Relaxed structures: SrZnAlSi2

Films of SrZnAlSi2 with (11-20) faces were cut to different thicknesses. Each has the bulk's composition, and bare surfaces. The in-plane lattice was held at the bulk's, and all atoms relaxed.

SrZnAlSi2 (P3m1), relaxed in PBE+D4 (CP2K):
{"group": "P3m1", "cell": {"a": 4.119, "c": 7.448}, "sites": [["Al", "1a", 0, 0, 0.6158], ["Si", "1a", 0, 0, 0.2779], ["Si", "1b", "1/3", "2/3", 0.7246], ["Sr", "1c", "2/3", "1/3", 0.0023], ["Zn", "1b", "1/3", "2/3", 0.3794]]}

The (11-20) surface of SrZnAlSi2 (P3m1), 4.2 Å film, relaxed in PBE (VASP):
10
Lattice="7.5449 0 0 0 7.2019 0 0 0 15.0791" pbc="T T F"
Si 5.451 5.954 6.343
Si 2.044 3.64 6.389
Sr 7.507 1.232 6.592
Zn 4.645 3.725 6.87
Al 2.988 5.853 6.897
Zn 4.645 0.124 8.209
Al 2.988 2.252 8.182
Sr 7.507 4.833 8.487
Si 2.044 0.04 8.69
Si 5.451 2.353 8.736

The (11-20) surface of SrZnAlSi2 (P3m1), 4.2 Å film, relaxed in PBE+D4 (CP2K):
10
Lattice="7.4551 0 0 0 7.1306 0 0 0 15.0791" pbc="T T F"
Si 5.411 5.885 6.341
Si 2.009 3.602 6.422
Sr 7.412 1.225 6.535
Al 2.947 5.821 6.837
Zn 4.587 3.671 6.864
Zn 4.587 0.105 8.215
Al 2.947 2.256 8.242
Sr 7.412 4.791 8.544
Si 2.009 0.036 8.657
Si 5.411 2.32 8.739

The (11-20) surface of SrZnAlSi2 (P3m1), 6.2 Å film, relaxed in PBE (VASP):
15
Lattice="7.5449 0 0 0 7.2019 0 0 0 17.1583" pbc="T T F"
Si 5.295 6.076 6.197
Sr 7.539 1.268 6.343
Al 3.009 5.877 6.904
Zn 4.611 3.807 6.995
Si 2.019 3.606 7.246
Si 1.85 0.085 8.579
Al 3.31 2.004 8.579
Si 5.734 2.213 8.579
Sr 7.2 4.998 8.579
Zn 4.864 7.05 8.579
Si 2.019 3.606 9.912
Zn 4.611 3.807 10.163
Al 3.009 5.877 10.254
Sr 7.539 1.268 10.816
Si 5.295 6.076 10.961

The (11-20) surface of SrZnAlSi2 (P3m1), 6.2 Å film, relaxed in PBE+D4 (CP2K):
15
Lattice="7.4551 0 0 0 7.1306 0 0 0 17.1583" pbc="T T F"
Si 5.233 6.018 6.206
Sr 7.446 1.269 6.307
Al 2.954 5.827 6.914
Zn 4.572 3.752 6.982
Si 1.993 3.563 7.249
Si 1.802 0.103 8.579
Al 3.283 1.981 8.579
Si 5.692 2.181 8.579
Sr 7.122 4.952 8.579
Zn 4.801 6.968 8.579
Si 1.993 3.563 9.91
Zn 4.572 3.752 10.177
Al 2.954 5.827 10.244
Sr 7.446 1.269 10.851
Si 5.233 6.018 10.952

The (11-20) surface of SrZnAlSi2 (P3m1), 8.3 Å film, relaxed in PBE (VASP):
20
Lattice="7.5449 0 0 0 7.2019 0 0 0 19.2374" pbc="T T F"
Sr 7.54 1.225 6.43
Si 2.209 3.527 6.372
Si 5.332 6.1 6.388
Zn 4.639 3.758 6.865
Al 2.947 5.836 6.864
Sr 7.528 4.801 8.393
Si 1.996 0.109 8.613
Si 5.503 2.272 8.596
Al 2.889 2.462 8.584
Zn 4.684 7.119 8.623
Zn 4.684 3.518 10.615
Si 1.996 3.71 10.625
Si 5.503 5.873 10.641
Al 2.889 6.063 10.654
Sr 7.528 1.2 10.845
Zn 4.639 0.157 12.373
Al 2.947 2.235 12.373
Si 5.332 2.499 12.849
Sr 7.54 4.826 12.808
Si 2.209 7.128 12.865

The (11-20) surface of SrZnAlSi2 (P3m1), 8.3 Å film, relaxed in PBE+D4 (CP2K):
20
Lattice="7.4551 0 0 0 7.1306 0 0 0 19.2374" pbc="T T F"
Sr 0.002 1.215 6.404
Si 2.172 3.499 6.395
Si 5.274 6.046 6.406
Zn 4.587 3.718 6.889
Al 2.902 5.799 6.866
Sr 7.436 4.754 8.409
Si 1.961 0.108 8.625
Si 5.458 2.234 8.595
Al 2.857 2.433 8.594
Zn 4.627 7.035 8.65
Zn 4.627 3.47 10.587
Si 1.961 3.674 10.612
Si 5.458 5.799 10.642
Al 2.857 5.999 10.643
Sr 7.436 1.189 10.828
Zn 4.587 0.152 12.348
Al 2.902 2.234 12.371
Si 5.274 2.481 12.832
Sr 0.002 4.78 12.833
Si 2.172 7.064 12.842
